Crystal record: YLuCo2C2 (Fmmm)

This crystal was modelled from YCoC (P42/mmc) by replacing 50% of the Y by Lu in an ordered pattern.

The geometry is from r2SCAN (our DFT code, 500 eV cutoff) under symmetry constraints. Values from the hybrid HSE06 (our DFT code) follow a separate relaxation.

Computing times, on virtual CPUs of a shared AMD EPYC server
Method | k-points | One run
r2SCAN (our DFT code) | 7×7×7 | 2.2 min on 2 CPUs
r2SCAN (our DFT code, second run) | 7×7×7 | 84 s on 2 CPUs
HSE06 (our DFT code) | 7×7×7 | 2.9 min on 16 CPUs
PBEsol+DMFT (w2dynamics) | 8×8×8 | not given
One run is the wall time to compute the 12-atom cell from scratch, at fixed geometry with those k-points, plus any analysis of its bands, orbitals and charges, which differs between methods. DMFT's k-points and times are for primitive cells, which can have fewer atoms, and one run covers its bands and all the iterations of its loop.

r2SCAN tends to overstate a metal's moments. The formation energy's elemental references include diamond-cubic C. HSE06 tends to make a metal's bands too wide and its moments too large, so a GGA is often nearer to measurement. The spins were started parallel, and another order may lie lower.

The crystal is orthorhombic (Fmmm). Its primitive cell in JSON:
{"lattice_angstrom": [[-3.6118, 3.612, 0.0], [-3.6118, -3.612, 0.0], [3.6118, 0.0, 6.7515]], "species": ["C", "C", "C", "C", "Co", "Co", "Co", "Co", "Lu", "Lu", "Y", "Y"], "fractional": [[0.2437, 0.7563, 0.0], [0.7563, 0.2437, 0.0], [0.0, 0.0, 0.5], [0.5, 0.5, 0.5], [0.0, 0.5, 0.0], [0.5, 0.0, 0.0], [0.25, 0.75, 0.5], [0.75, 0.25, 0.5], [0.1252, 0.1252, 0.2504], [0.8748, 0.8748, 0.7496], [0.6247, 0.6247, 0.2494], [0.3753, 0.3753, 0.7506]]}

Method | Formation energy (eV/atom) | Spin moment per atom (μB) | Volume per atom (Å³)
r2SCAN | −0.414 | 0.36 | 14.68
HSE06 | n/a | 0.65 | n/a

It has no band gap in r2SCAN, and the states at the Fermi level are mainly Co d. It has none in HSE06 either. Rev-vdW-DF2 in the program VASP disagrees on the spin moment per atom, giving 0.12 μB. PBEsol in our DFT code disagrees on the spin moment per atom, giving 0.13 μB. Dynamical mean-field theory (PBEsol+DMFT in w2dynamics; U = 7.3 eV and J = 0.88 eV on Co d; no 4f states) describes the paramagnet at 600 K. Such results depend on U and J. The paramagnet is a Fermi liquid. It has a mass enhancement of 2.1 and no large unscreened d moment.

At 0 K, r2SCAN finds no imaginary vibration at the zone centre, though the machine-learned potential MACE-MPA-0 finds it unstable against strain. Its r2SCAN energy of mixing from YCoC and LuCoC in the P42/mmc structure is +5 meV/atom.